Relaxed structures: MgSiO3

In MgSiO3, one Mg atom in 8 was replaced by Cu, In or Bi. All runs used one cell of 40 atoms, in which the atoms and the lattice relaxed.

Cu substituting for Mg in MgSiO3 (Pnma), 1 in 8, spin-polarized, relaxed in HSE06:
40
Lattice="-4.9079 0 -4.7728 4.9361 0 -4.8018 0 -6.8744 0" pbc="T T T"
O 0.182 -1.719 -9.091
O -0.953 -6.496 -8.119
O -0.953 -3.816 -8.119
Si 2.465 -6.861 -7.194
Cu 0.1 -5.156 -7.226
Si 2.465 -3.451 -7.194
Si -2.451 -3.431 -7.162
Si -2.451 -0.006 -7.162
Mg -0.244 -1.719 -7.112
O -2.605 -5.156 -6.676
O 2.315 -5.156 -6.723
O 1.009 -3.081 -6.238
O 1.009 -0.356 -6.238
O -1.444 -3.072 -5.731
O 3.47 -3.091 -5.728
O -1.444 -0.365 -5.731
O 3.47 -0.346 -5.728
O -0.15 -5.156 -5.211
Mg 2.214 -1.719 -4.872
Si -4.885 -6.871 -4.788
Mg 2.747 -5.156 -4.757
Si -4.885 -3.441 -4.788
Si 0.018 -3.435 -4.777
Mg -2.714 -1.719 -4.819
Si 0.018 -0.003 -4.777
Mg -2.175 -5.156 -4.697
O 0.188 -1.719 -4.299
O -3.406 -6.559 -3.878
O -3.406 -3.753 -3.878
O 1.496 -6.515 -3.845
O 1.496 -3.797 -3.845
O -0.975 -6.528 -3.323
O -0.975 -3.784 -3.323
O 2.655 -1.719 -2.898
O -2.291 -1.719 -2.849
Mg 0.28 -5.156 -2.471
Mg -0.29 -1.719 -2.331
O 0.996 -3.065 -1.469
O 0.996 -0.372 -1.469
O -0.148 -5.156 -0.499

Cu substituting for Mg in MgSiO3 (Pnma), 1 in 8, spin-polarized, relaxed in PBEsol:
40
Lattice="-4.9255 0 -4.7928 4.9606 0 -4.829 0 -6.8956 0" pbc="T T T"
O 0.19 -1.724 -9.131
O -0.949 -6.511 -8.157
O -0.949 -3.833 -8.157
Cu 0.098 -5.172 -7.25
Si 2.476 -6.878 -7.233
Si 2.476 -3.466 -7.233
Si -2.458 -3.444 -7.191
Si -2.458 -0.004 -7.191
Mg -0.241 -1.724 -7.149
O 2.33 -5.172 -6.757
O -2.619 -5.172 -6.702
O 1.015 -3.087 -6.273
O 1.015 -0.361 -6.273
O -1.448 -3.079 -5.756
O 3.487 -3.101 -5.753
O -1.448 -0.369 -5.756
O 3.487 -0.347 -5.753
O -0.147 -5.172 -5.238
Mg 2.231 -1.724 -4.895
Si -4.897 -6.888 -4.809
Mg 2.764 -5.172 -4.785
Si -4.897 -3.455 -4.809
Si 0.021 -3.447 -4.803
Mg -2.721 -1.724 -4.837
Si 0.021 -0.001 -4.803
Mg -2.178 -5.172 -4.718
O 0.195 -1.724 -4.319
O -3.41 -6.582 -3.904
O 1.509 -6.533 -3.867
O -3.41 -3.761 -3.904
O 1.509 -3.81 -3.867
O -0.974 -6.547 -3.335
O -0.974 -3.796 -3.335
O -2.298 -1.724 -2.86
O 2.672 -1.724 -2.918
Mg 0.28 -5.172 -2.484
Mg -0.293 -1.724 -2.345
O 0.998 -3.071 -1.481
O 0.998 -0.377 -1.481
O -0.149 -5.172 -0.507

Cu substituting for Mg in MgSiO3 (Pnma), 1 in 8, spin-polarized, relaxed in r2SCAN:
40
Lattice="-4.9179 0 -4.7795 4.9494 0 -4.812 0 -6.8818 0" pbc="T T T"
O 0.187 -1.72 -9.103
O -0.952 -6.5 -8.134
O -0.952 -3.822 -8.134
Si 2.471 -6.866 -7.209
Cu 0.099 -5.161 -7.234
Si 2.471 -3.457 -7.209
Si -2.456 -3.435 -7.171
Si -2.456 -0.005 -7.171
Mg -0.246 -1.72 -7.124
O -2.611 -5.161 -6.683
O 2.325 -5.161 -6.734
O 1.012 -3.083 -6.252
O 1.012 -0.358 -6.252
O -1.446 -3.074 -5.74
O 3.48 -3.093 -5.736
O -1.446 -0.367 -5.74
O 3.48 -0.348 -5.736
O -0.148 -5.161 -5.219
Mg 2.219 -1.72 -4.881
Si -4.891 -6.877 -4.796
Mg 2.76 -5.161 -4.767
Si -4.891 -3.446 -4.796
Si 0.019 -3.439 -4.786
Mg -2.721 -1.72 -4.825
Si 0.019 -0.001 -4.786
Mg -2.173 -5.161 -4.702
O 0.192 -1.72 -4.304
O -3.409 -6.566 -3.889
O 1.503 -6.52 -3.853
O -3.409 -3.756 -3.889
O 1.503 -3.802 -3.853
O -0.974 -6.534 -3.326
O -0.974 -3.789 -3.326
O -2.296 -1.72 -2.855
O 2.664 -1.72 -2.908
Mg 0.284 -5.161 -2.478
Mg -0.297 -1.72 -2.335
O 0.997 -3.066 -1.475
O 0.997 -0.375 -1.475
O -0.148 -5.161 -0.505

In substituting for Mg in MgSiO3 (Pnma), 1 in 8, spin-polarized, relaxed in HSE06:
40
Lattice="-4.9659 0 -4.843 4.9485 0 -4.8252 0 -6.9505 0" pbc="T T T"
O 0.161 -1.738 -9.199
O -1.104 -6.694 -8.314
O -1.104 -3.731 -8.314
In 0.141 -5.213 -7.26
Mg -0.282 -1.738 -7.185
O -2.636 -5.213 -6.793
O 2.422 -5.213 -6.755
O 1.024 -3.09 -6.256
O 1.024 -0.385 -6.256
O -1.459 -3.114 -5.818
O 3.495 -3.089 -5.813
O -1.459 -0.361 -5.818
O 3.495 -0.387 -5.813
O -0.205 -5.213 -5.122
Mg -2.738 -1.738 -4.884
Mg 2.22 -1.738 -4.9
Mg -2.257 -5.213 -4.783
Mg 2.741 -5.213 -4.758
Si -0.012 -3.451 -4.788
Si -0.012 -0.024 -4.788
O 0.152 -1.738 -4.33
O -3.441 -6.653 -3.926
O 1.453 -6.594 -3.864
O -3.441 -3.772 -3.926
O 1.453 -3.832 -3.864
O -1 -6.64 -3.351
O -1 -3.786 -3.351
O -2.326 -1.738 -2.901
O 2.598 -1.738 -2.885
Mg 0.237 -5.213 -2.498
Si -2.461 -3.457 -2.42
Si 2.442 -3.449 -2.428
Si -2.461 -0.018 -2.42
Si 2.442 -0.026 -2.428
Mg -0.293 -1.738 -2.341
O 1.003 -3.113 -1.468
O 1.003 -0.363 -1.468
O -0.142 -5.213 -0.477
Si 0.007 -3.452 -0.032
Si 0.007 -0.023 -0.032

In substituting for Mg in MgSiO3 (Pnma), 1 in 8, spin-polarized, relaxed in PBEsol:
40
Lattice="-4.9831 0 -4.8618 4.9702 0 -4.8487 0 -6.979 0" pbc="T T T"
O 0.168 -1.745 -9.235
O -1.101 -6.717 -8.343
O -1.101 -3.752 -8.343
In 0.154 -5.234 -7.294
Mg -0.28 -1.745 -7.219
O -2.649 -5.234 -6.817
O 2.433 -5.234 -6.782
O 1.028 -3.098 -6.289
O 1.028 -0.391 -6.289
O -1.466 -3.124 -5.839
O 3.508 -3.101 -5.835
O -1.466 -0.365 -5.839
O 3.508 -0.389 -5.835
O -0.207 -5.234 -5.152
Mg -2.746 -1.745 -4.905
Mg 2.232 -1.745 -4.918
Mg -2.261 -5.234 -4.802
Mg 2.754 -5.234 -4.779
Si -0.011 -3.465 -4.812
Si -0.011 -0.025 -4.812
O 0.158 -1.745 -4.346
O -3.451 -6.678 -3.946
O 1.464 -6.619 -3.887
O -3.451 -3.79 -3.946
O 1.464 -3.85 -3.887
O -1 -6.662 -3.363
O -1 -3.806 -3.363
O -2.331 -1.745 -2.916
O 2.615 -1.745 -2.901
Mg 0.239 -5.234 -2.508
Si -2.472 -3.471 -2.429
Si 2.453 -3.465 -2.437
Mg -0.292 -1.745 -2.353
Si -2.472 -0.018 -2.429
Si 2.453 -0.024 -2.437
O 1.004 -3.123 -1.479
O 1.004 -0.367 -1.479
O -0.146 -5.234 -0.483
Si 0.007 -3.468 -0.031
Si 0.007 -0.022 -0.031

In substituting for Mg in MgSiO3 (Pnma), 1 in 8, spin-polarized, relaxed in r2SCAN:
40
Lattice="-4.9765 0 -4.8513 4.9589 0 -4.8332 0 -6.963 0" pbc="T T T"
O 0.162 -1.741 -9.212
O -1.106 -6.704 -8.326
O -1.106 -3.74 -8.326
In 0.145 -5.222 -7.272
Mg -0.286 -1.741 -7.197
O -2.644 -5.222 -6.8
O 2.425 -5.222 -6.764
O 1.025 -3.092 -6.269
O 1.025 -0.389 -6.269
O -1.463 -3.117 -5.825
O 3.501 -3.092 -5.821
O -1.463 -0.364 -5.825
O 3.501 -0.389 -5.821
O -0.207 -5.222 -5.132
Mg -2.748 -1.741 -4.893
Mg 2.22 -1.741 -4.909
Mg -2.258 -5.222 -4.79
Mg 2.75 -5.222 -4.767
Si -0.013 -3.457 -4.796
Si -0.013 -0.024 -4.796
O 0.154 -1.741 -4.334
O -3.447 -6.664 -3.936
O 1.458 -6.604 -3.873
O -3.447 -3.78 -3.936
O 1.458 -3.84 -3.873
O -1.001 -6.649 -3.354
O -1.001 -3.796 -3.354
O -2.328 -1.741 -2.909
O 2.605 -1.741 -2.893
Mg 0.243 -5.222 -2.503
Si -2.466 -3.463 -2.424
Si 2.447 -3.455 -2.432
Si -2.466 -0.019 -2.424
Si 2.447 -0.026 -2.432
Mg -0.296 -1.741 -2.345
O 1.004 -3.116 -1.473
O 1.004 -0.366 -1.473
O -0.145 -5.222 -0.482
Si 0.006 -3.458 -0.032
Si 0.006 -0.024 -0.032

Bi substituting for Mg in MgSiO3 (Pnma), 1 in 8, spin-polarized, relaxed in HSE06:
40
Lattice="-4.9889 0 -4.8989 4.9652 0 -4.8744 0 -6.9696 0" pbc="T T T"
O 0.139 -1.742 -9.306
O -1.115 -6.725 -8.425
O -1.115 -3.73 -8.425
Bi 0.041 -5.227 -7.318
Mg -0.279 -1.742 -7.256
O -2.768 -5.227 -6.919
O 2.517 -5.227 -6.849
O 1.003 -3.148 -6.348
O 1.003 -0.337 -6.348
O -1.471 -3.153 -5.877
O 3.498 -3.102 -5.864
O 3.498 -0.383 -5.864
O -1.471 -0.332 -5.877
Mg -2.315 -5.227 -4.919
O -0.176 -5.227 -4.945
Mg -2.74 -1.742 -4.895
Mg 2.256 -1.742 -4.919
Mg 2.739 -5.227 -4.838
Si -0.013 -3.458 -4.807
Si -0.013 -0.027 -4.807
O 0.16 -1.742 -4.422
O -3.398 -6.738 -4.026
O -3.398 -3.717 -4.026
O 1.495 -6.681 -3.931
O 1.495 -3.773 -3.931
O -0.97 -6.755 -3.343
O -0.97 -3.7 -3.343
O -2.367 -1.742 -2.888
O 2.633 -1.742 -2.886
Mg 0.153 -5.227 -2.534
Si -2.462 -3.463 -2.454
Si 2.421 -3.448 -2.455
Si -2.462 -0.022 -2.454
Si 2.421 -0.037 -2.455
Mg -0.312 -1.742 -2.393
O 0.998 -3.104 -1.495
O 0.998 -0.381 -1.495
O -0.125 -5.227 -0.471
Si 0.021 -3.446 -0.056
Si 0.021 -0.039 -0.056

Bi substituting for Mg in MgSiO3 (Pnma), 1 in 8, spin-polarized, relaxed in PBEsol:
40
Lattice="-5.0086 0 -4.9177 4.989 0 -4.8974 0 -7.0039 0" pbc="T T T"
O 0.148 -1.751 -9.343
O -1.117 -6.758 -8.46
O -1.117 -3.748 -8.46
Bi 0.061 -5.253 -7.351
Mg -0.279 -1.751 -7.293
O -2.765 -5.253 -6.937
O 2.517 -5.253 -6.87
O 1.007 -3.155 -6.38
O 1.007 -0.347 -6.38
O -1.475 -3.163 -5.898
O 3.513 -3.113 -5.89
O 3.513 -0.389 -5.89
O -1.475 -0.339 -5.898
O -0.177 -5.253 -4.99
Mg -2.315 -5.253 -4.926
Mg 2.753 -5.253 -4.854
Mg -2.751 -1.751 -4.925
Mg 2.267 -1.751 -4.939
Si -0.013 -3.474 -4.83
Si -0.013 -0.028 -4.83
O 0.166 -1.751 -4.43
O -3.415 -6.762 -4.04
O -3.415 -3.743 -4.04
O 1.502 -6.704 -3.95
O 1.502 -3.801 -3.95
O -0.974 -6.772 -3.357
O -0.974 -3.734 -3.357
O -2.37 -1.751 -2.911
O 2.646 -1.751 -2.902
Mg 0.167 -5.253 -2.541
Si -2.472 -3.478 -2.463
Si 2.436 -3.467 -2.465
Si -2.472 -0.024 -2.463
Si 2.436 -0.035 -2.465
Mg -0.311 -1.751 -2.4
O 1.001 -3.119 -1.505
O 1.001 -0.383 -1.505
O -0.132 -5.253 -0.476
Si 0.02 -3.465 -0.056
Si 0.02 -0.037 -0.056

Bi substituting for Mg in MgSiO3 (Pnma), 1 in 8, spin-polarized, relaxed in r2SCAN:
40
Lattice="-5.0021 0 -4.9093 4.9774 0 -4.8838 0 -6.9845 0" pbc="T T T"
O 0.14 -1.746 -9.323
O -1.119 -6.74 -8.443
O -1.119 -3.736 -8.443
Bi 0.041 -5.238 -7.33
Mg -0.286 -1.746 -7.271
O -2.778 -5.238 -6.93
O 2.521 -5.238 -6.858
O 1.007 -3.148 -6.361
O 1.007 -0.345 -6.361
O -1.475 -3.156 -5.886
O 3.507 -3.105 -5.875
O 3.507 -0.387 -5.875
O -1.475 -0.337 -5.886
O -0.174 -5.238 -4.958
Mg -2.317 -5.238 -4.927
Mg -2.75 -1.746 -4.907
Mg 2.255 -1.746 -4.932
Mg 2.75 -5.238 -4.846
Si -0.014 -3.464 -4.814
Si -0.014 -0.028 -4.814
O 0.16 -1.746 -4.424
O -3.405 -6.753 -4.038
O -3.405 -3.724 -4.038
O 1.499 -6.693 -3.939
O 1.499 -3.783 -3.939
O -0.972 -6.764 -3.348
O -0.972 -3.713 -3.348
O -2.369 -1.746 -2.899
O 2.638 -1.746 -2.895
Mg 0.158 -5.238 -2.538
Si -2.468 -3.469 -2.46
Si 2.425 -3.454 -2.461
Si -2.468 -0.023 -2.46
Si 2.425 -0.038 -2.461
Mg -0.317 -1.746 -2.395
O 0.999 -3.108 -1.501
O 0.999 -0.384 -1.501
O -0.128 -5.238 -0.475
Si 0.021 -3.452 -0.057
Si 0.021 -0.04 -0.057
